Crystal record: Ga7AlSb3As5 (Cm)

Ga7AlSb3As5 was built from Ga7AlP3As5 (Cm; itself made from GaAs by substitution) by replacing P by Sb.

How was it computed?
Structure relaxed by PBEsol in the program VASP. Also run on that structure: r2SCAN (GPAW). Relaxed separately: the machine-learned potential MACE-MPA-0.

Computing times, on virtual CPUs of a shared server
Method | k-points | One run
PBEsol (VASP) | 7×7×2 | not given
r2SCAN (GPAW) | 7×7×2 | 11 min on 8 CPUs
MACE-MPA-0 | n/a | under 1 s on 1 CPU
One run is the wall time to compute the 16-atom cell from scratch, at fixed geometry with those k-points, plus any analysis of its bands, orbitals and charges, which differs between methods.

What does the calculation predict?
Property | Method and value
Band gap (eV) | PBEsol gives 0.00, r2SCAN gives 0.28
Formation energy (eV/atom) | PBEsol gives −0.223, MACE-MPA-0 gives −0.265
Volume per atom (Å³) | PBEsol gives 24.91, MACE-MPA-0 gives 25.85
Bulk modulus (GPa) | MACE-MPA-0 gives 54

It has no band gap in PBEsol.

What is known of its stability?
At 0 K, MACE-MPA-0 finds no imaginary vibration in a supercell of 64 atoms.

Where are the atoms?
The crystal is monoclinic (Cm). Its primitive cell in fractional coordinates:
a, b, c = 7.155, 7.155, 14.306 Å; α, β, γ = 99.61°, 99.61°, 33.55°
Al 0.008 0.008 0.9994
Sb 0.8152 0.8152 0.4747
Sb 0.3133 0.3133 0.2188
Sb 0.811 0.811 0.9628
Ga 0.4959 0.4959 0.7493
Ga 0.0106 0.0106 0.5038
Ga 0.2448 0.2448 0.3766
Ga 0.5082 0.5082 0.2522
Ga 0.7426 0.7426 0.1208
Ga 0.2417 0.2417 0.8635
Ga 0.7479 0.7479 0.6339
As 0.3112 0.3112 0.7182
As 0.5616 0.5616 0.0933
As 0.0589 0.0589 0.8395
As 0.5649 0.5649 0.5978
As 0.0641 0.0641 0.3453

Al has 3 As at 2.50 to 2.51 and 1 Sb at 2.66 Å.